Monoclinic SrMgTi2SnO8 from first principles

SrMgTi2SnO8 was modelled from Ca2Ti2SnO8 (C2/m) by replacing 50% of the Ca by Sr in an ordered pattern, then replacing Ca by Mg.

Our DFT code relaxed the cell in HSE06, with our DFT code's soft PAW datasets, plane waves to 420 eV, Gaussian smearing of 0.02 eV, and energies, forces and stresses corrected to twice the k-points along each axis by r2SCAN's change. A copy was also relaxed with r2SCAN (our DFT code) and the machine-learned potential MACE-MPA-0.

Computing times, on virtual CPUs of a shared AMD EPYC server
Method | k-points | One run
HSE06 (our DFT code) | 3×3×3 | 83 s on 1 CPU
r2SCAN (our DFT code) | 5×5×6 | 2 min on 1 CPU
LAK (VASP) | 5×5×6 | not given
SCAN0 (VASP) | 3×3×3 | not given
HSE06+BSE (VASP) | 5×5×5 | not given
MACE-MPA-0 | n/a | under 1 s on 1 CPU
One run is the wall time to compute the 13-atom cell from scratch, at fixed geometry with those k-points, plus any analysis of its bands, orbitals and charges, which differs between methods. Semilocal runs correct the energies, forces and stresses of HSE06 (our DFT code) for a coarse k-mesh, and a single run's time leaves them out. The time of a method with +BSE in its name includes its semilocal bands and screening, but not the run whose gap it borrows.

The HSE06 k-mesh is coarse, which can put its gap about 0.05 eV off.

The crystal is monoclinic, Cm (No. 8), with a = 10.954 Å, b = 6.080 Å, c = 5.231 Å, β = 110.3°. Its sites are O 2a (0.1025, 0, 0.913), 2a (0.9004, 0, 0.092), 2a (0.4011, 0, 0.035), 2a (0.6031, 0, 0.916), 4b (0.1039, 0.244, 0.391), 4b (0.3868, 0.291, 0.635); Sr 2a (0.2841, 0, 0.344); Mg 2a (0.7220, 0, 0.657); Ti 4b (0.0027, 0.268, 0.996); Sn 2a (0.0001, 0, 0.501). Sr has 6 O at 2.35 to 2.55 Å; Mg has 6 O at 2.18 to 2.43 Å; Ti has 6 O at 1.85 to 2.13 Å.

At 0 K, HSE06 finds a vibration that is very soft or unstable, though PBEsol in our DFT code finds no imaginary vibration at the zone centre.

Property | HSE06 | r2SCAN | MACE-MPA-0
Band gap (eV) | 4.59 | 3.27 | n/a
Formation energy (eV/atom) | −2.733 | −2.882 | −2.790
Volume per atom (Å³) | 12.57 | 12.61 | 13.09
Harmonic-mean hole mass (m_e) | n/a | 2.30 | n/a
Highest TO phonon at Γ (cm⁻¹) | 711 | 698 | 657

In HSE06 the gap is indirect. Excitons were added by the Bethe-Salpeter equation (HSE06+BSE, in VASP), on r2SCAN bands moved rigidly to the gap of HSE06. In tests, such excitons' binding energies lay 10 to 90% above those of published calculations. The ions are held still. In a polar crystal their screening weakens the real binding, at times severalfold if it is well under 1 eV. The equation's k-mesh and limited bands can put its refractive index 5% off, or 10% near the absorption edge. HSE06's gap is often 1 to 3 eV too narrow in a wide-gap crystal, and about 1 eV in a thin film, which puts the excitons too low by as much, and an index up to 15% too high. In HSE06+BSE, the lowest direct exciton's binding energy is 1.32 eV, the lowest bright exciton's energy is 3.61 eV and the mean refractive index at 589 nm is 2.11. The binding energy counts from the smallest direct gap, and that exciton is dark or weak.